Ca6SnSiN2 (Fm-3m)

This crystal was modelled from Ca3GeN (Pm-3m) by replacing 50% of the Ge by Si in an ordered pattern, then replacing Ge by Sn.

Our DFT code relaxed the cell in r2SCAN, with our DFT code's soft PAW datasets, plane waves to 500 eV, Gaussian smearing of 0.1 eV. A copy was also relaxed with PBEsol (our DFT code) and the machine-learned potential MACE-MPA-0.

Computing times, on virtual CPUs of a shared Intel Xeon (Granite Rapids) server
Method | k-points | One run
r2SCAN (our DFT code) | 6×6×6 | 30 s on 1 CPU
r2SCAN (VASP) | 6×6×6 | not given
PBEsol (our DFT code) | 6×6×6 | 12 s on 1 CPU
SCAN (VASP) | 6×6×6 | not given
MACE-MPA-0 | n/a | under 1 s on 1 CPU
One run is the wall time to compute the 10-atom cell from scratch, at fixed geometry with those k-points, plus any analysis of its bands, orbitals and charges, which differs between methods.

The density of states is a broadened average over interpolated bands, and can be 20% or more from the value at the Fermi level itself.

Cubic, Fm-3m (No. 225), with a = 9.671 Å
N 8c (1/4, 1/4, 1/4)
Ca 24d (0, 1/4, 1/4)
Si 4a (0, 0, 0)
Sn 4b (0, 0, 1/2)

Formation energy (eV/atom): r2SCAN gives −0.845, PBEsol gives −0.790, MACE-MPA-0 gives −0.720
Volume per atom (Å³): r2SCAN gives 22.61, PBEsol gives 22.02, MACE-MPA-0 gives 24.17
Bulk modulus (GPa): r2SCAN gives 60, PBEsol gives 60, MACE-MPA-0 gives 46
Density of states at E_F (states/eV per atom): r2SCAN gives 0.75, PBEsol gives 0.79
Shear modulus (GPa): r2SCAN gives 40, PBEsol gives 40, MACE-MPA-0 gives 31
Debye temperature from elasticity (K): r2SCAN gives 421, PBEsol gives 418, MACE-MPA-0 gives 378
Highest phonon at Γ (cm⁻¹): PBEsol gives 395, MACE-MPA-0 gives 311

It has no band gap in r2SCAN, and the states at the Fermi level are mainly Sn p, Ca d and Si p.

At 0 K, PBEsol finds no imaginary vibration at the zone centre, though MACE-MPA-0 finds it unstable, with imaginary vibration at the zone centre (down to 26i cm⁻¹).